Crystal record: LaLi4Ag2 (I4/mmm)

LaLi4Ag2 was modelled from LaPd4Ag2 (I4/mmm) by replacing Pd by Li.

Structure relaxed by r2SCAN in our DFT code. Also run on that structure: the hybrid HSE06 (our DFT code) and the hybrid HSEsol+SOC (our DFT code). Relaxed separately: PBEsol (our DFT code).

Computing times, on virtual CPUs of a shared AMD EPYC server
Method | k-points | One run
r2SCAN (our DFT code) | 9×9×9 | 45 s on 1 CPU
PBEsol (our DFT code) | 9×9×9 | 28 s on 1 CPU
SCAN (GPAW) | 9×9×9 | not given
HSE06 (our DFT code) | 7×7×7 | 37 s on 6 CPUs
HSEsol+SOC (our DFT code) | 7×7×7 | 98 s on 16 CPUs
One run is the wall time to compute the 7-atom cell from scratch, at fixed geometry with those k-points, plus any analysis of its bands, orbitals and charges, which differs between methods.

A machine-learned potential finds that this structure, once disturbed, distorts and gains at least 61 meV per atom. HSE06 tends to make a metal's bands too wide and its moments too large, so a GGA is often nearer to measurement. HSEsol+SOC tends to make a metal's bands too wide and its moments too large, so a GGA is often nearer to measurement. HSEsol is HSE06's screened hybrid on PBEsol in place of PBE. The density of states is a broadened average over interpolated bands, and can be 20% or more from the value at the Fermi level itself.

Formation energy (eV/atom): r2SCAN gives −0.035, PBEsol gives −0.040
Volume per atom (Å³): r2SCAN gives 19.35, PBEsol gives 18.55
Density of states at E_F (states/eV per atom): r2SCAN gives 0.57, HSE06 gives 0.49, PBEsol gives 0.62, HSEsol+SOC gives 0.48
Highest phonon at Γ (cm⁻¹): PBEsol gives 401

It has no band gap in r2SCAN. It has none in HSE06 or HSEsol+SOC either.

At 0 K, PBEsol finds almost no stiffness against one strain.

The crystal is tetragonal (I4/mmm). Its primitive cell in POSCAR format:
LaLi4Ag2
1.0
-3.4442 3.4442 2.855
3.4442 -3.4442 2.855
3.4442 3.4442 -2.855
Li Ag La
4 2 1
Direct
0.3102 0.3102 0.6204
0.6898 0.6898 0.3796
0.3102 0.6898 0
0.6898 0.3102 0
0.75 0.25 0.5
0.25 0.75 0.5
0 0 0